Computed properties of Mg2Pb4TeSSe4 (C2/m)

This crystal was modelled from MgCd2SSe2 (Immm; itself made from CdSe by substitution) by replacing 50% of the S by Te in an ordered pattern, then replacing Cd by Pb.

Method
The geometry is from r2SCAN (our DFT code, 500 eV cutoff) under symmetry constraints. Values from the hybrid HSE06 (our DFT code) and PBEsol (our DFT code) follow a separate relaxation.

Computing times, on virtual CPUs of a shared Intel Xeon server
Method | k-points | One run
r2SCAN (our DFT code) | 6×5×6 | 4.4 min on 2 CPUs
PBEsol (our DFT code) | 6×5×6 | 4.3 min on 1 CPU
mBEEF (VASP) | 6×5×6 | not given
r2SCAN+rVV10 (our DFT code) | 6×5×6 | 1.7 min on 2 CPUs
HSE06 (our DFT code) | 6×5×6 | 3 min on 12 CPUs
HISS (our DFT code) | 6×5×6 | 3 min on 12 CPUs
One run is the wall time to compute the 12-atom cell from scratch, at fixed geometry with those k-points, plus any analysis of its bands, orbitals and charges, which differs between methods.

Spin-orbit coupling is left out of the properties listed below, though the crystal holds Pb and Te. The formation energy's elemental references include the S8 molecule.

Structure
data_Mg2Pb4TeSSe4
_symmetry_space_group_name_H-M 'C2/m'
_symmetry_Int_Tables_number 12
_cell_length_a 7.353
_cell_length_b 12.828
_cell_length_c 7.341
_cell_angle_alpha 90
_cell_angle_beta 110.74
_cell_angle_gamma 90
loop_
_atom_site_label
_atom_site_fract_x
_atom_site_fract_y
_atom_site_fract_z
Mg1 0.2334 0 0.7638
Te1 0 0.5 0.5
S1 0 0 0
Se1 0 0.1468 0.5
Se2 0 0.3589 0
Pb1 0.2389 0.1705 0.2411

Mg has 1 S at 2.84, 4 Se at 2.78 to 2.81 and 1 Te at 3.21 Å.

Properties
Property | r2SCAN | HSE06 | PBEsol
Band gap (eV) | 0.78 | 0.93 | 0.34
Formation energy (eV/atom) | −0.843 | −0.773 | −0.696
Volume per atom (Å³) | 26.98 | 26.85 | 26.16
Harmonic-mean electron mass (m_e) | 0.220 | 0.208 | n/a
Harmonic-mean hole mass (m_e) | 0.22 | 0.21 | n/a

In r2SCAN the gap is direct.

Stability
At 0 K, r2SCAN finds it unstable, with imaginary vibration at the zone centre (down to 49i cm⁻¹), though PBEsol finds no imaginary vibration at the zone centre.